Computed properties of UNiSb (P63/mmc)

UNiSb was built from UPdSb (P63/mmc) by replacing Pd by Ni.

Method
We optimised the atoms and lattice with plane-wave PBEsol, keeping the symmetry. We then ran the hybrid HSE06 on the result.

Computing times, on virtual CPUs of a shared AMD EPYC server
Method | k-points | One run
PBEsol | 8×8×6 | 80 s on 1 CPU
r2SCAN | 8×8×6 | 2.2 min on 1 CPU
HSE06 | 7×7×5 | 5.2 min on 16 CPUs
One run is the wall time to compute the 6-atom cell from scratch, at fixed geometry with those k-points, plus any analysis of its bands, orbitals and charges, which differs between methods.

A machine-learned potential finds that this structure, once disturbed, distorts and gains at least 67 meV per atom. In compounds of U, Np and Pu the orbital moment opposes the spin and is usually the larger, so a spin moment doesn't compare with a measured moment. Several 5f metals to which DFT gives moments, such as δ-Pu and UAl2, really have no magnetic order. Spin-orbit coupling is strong in a 5f shell, and a method leaves it out unless its name or settings say otherwise. PBEsol: Without a Hubbard U, the 5f levels lie too near the Fermi level, and PBEsol's volumes for magnetic 5f compounds are typically 4 to 5% below the measured ones. HSE06: A partly filled 5f shell can settle in one of several states, which need not be the lowest, nor the same in every cell. HSE06 tends to make a metal's bands too wide and its moments too large, so a GGA is often nearer to measurement. Bulk UNiSb was computed with parallel spins. At its relaxed geometry under PBEsol, the lower of two antiparallel starts ends within 15 meV per magnetic atom, so the true order is left open. A review of the runs doubts the volume per atom, as this method may have relaxed the cell to another structure than the given one.

Properties
Property | PBEsol | HSE06
Formation energy (eV/atom) | −0.214 | n/a
Spin moment per atom (μB) | 0.71 | 0.93
Volume per atom (Å³) | 18.19 | n/a
Bulk modulus (GPa) | 126 | n/a

It has no band gap in PBEsol, and the states at the Fermi level are mainly U f. It has none in HSE06 either.

Stability
At 0 K, PBEsol finds no imaginary vibration at the zone centre, though the machine-learned potential MACE-MPA-0 finds it unstable, with imaginary vibration at the zone centre (down to 37i cm⁻¹).

Structure
Hexagonal, P63/mmc (No. 194), with a = 4.765 Å, c = 5.549 Å
Ni 2d (2/3, 1/3, 1/4)
Sb 2c (1/3, 2/3, 1/4)
U 2a (0, 0, 0)